Crystal record: Ca2MgRh2 (Immm)

The starting structure is a calculated one, made by putting other elements into a structure from the Materials Project or the Crystallography Open Database and relaxing it with the learned potential PET-OMat.

Method
Our DFT code relaxed the cell in PBEsol, with our DFT code's soft PAW datasets, plane waves to 420 eV, Gaussian smearing of 0.1 eV. A copy was also relaxed with the hybrid HSE06 (our DFT code), the machine-learned potential PET-OMat-S and r2SCAN (our DFT code).

Computing times, on virtual CPUs of a shared AMD EPYC server
Method | k-points | One run
PBEsol (our DFT code) | 10×10×10 | 41 s on 1 CPU
r2SCAN+SOC (VASP) | 10×10×10 | not given
r2SCAN (our DFT code) | 10×10×10 | 59 s on 1 CPU
HSE06 (our DFT code) | 8×8×8 | 54 s on 6 CPUs
PET-OMat-S | n/a | under 1 s on 1 CPU
PBEsol+DMFT (w2dynamics) | 10×10×10 | not given
One run is the wall time to compute the 5-atom cell from scratch, at fixed geometry with those k-points, plus any analysis of its bands, orbitals and charges, which differs between methods. DMFT's k-points and times are for primitive cells, which can have fewer atoms, and one run covers its bands and all the iterations of its loop.

HSE06 tends to make a metal's bands too wide and its moments too large, so a GGA is often nearer to measurement. The density of states is a broadened average over interpolated bands, and can be 20% or more from the value at the Fermi level itself.

Properties
Formation energy (eV/atom): PBEsol gives −0.359, HSE06 gives −0.486, PET-OMat-S gives −0.398, r2SCAN gives −0.425
Volume per atom (Å³): PBEsol gives 20.81, HSE06 gives 21.32, PET-OMat-S gives 21.83, r2SCAN gives 21.29
Bulk modulus (GPa): PBEsol gives 69, HSE06 gives 67, PET-OMat-S gives 62, r2SCAN gives 68
Density of states at E_F (states/eV per atom): PBEsol gives 0.52, HSE06 gives 0.29, r2SCAN gives 0.44
Shear modulus (GPa): PBEsol gives 30, HSE06 gives 29, PET-OMat-S gives 25, r2SCAN gives 30
Debye temperature from elasticity (K): PBEsol gives 298, HSE06 gives 296, PET-OMat-S gives 273, r2SCAN gives 299

It has no band gap in PBEsol. It has none in HSE06 either. Dynamical mean-field theory (PBEsol+DMFT in w2dynamics; U = 4.5 eV and J = 0.67 eV on Rh d) describes the paramagnet at 600 K. Such results depend on U and J. The paramagnet is a Fermi liquid. It has a mass enhancement of 1.1 and no large unscreened d moment.

Stability
At 0 K, PBEsol finds no imaginary vibration at the zone centre.

Structure
The crystal is orthorhombic (Immm). Its primitive cell in fractional coordinates:
a, b, c = 5.583, 5.583, 5.583 Å; α, β, γ = 135.76°, 117.89°, 79.39°
Mg 0 0.5 0.5
Ca 0.2978 0.2978 0
Ca 0.7022 0.7022 0
Rh 0.2737 0 0.2737
Rh 0.7263 0 0.7263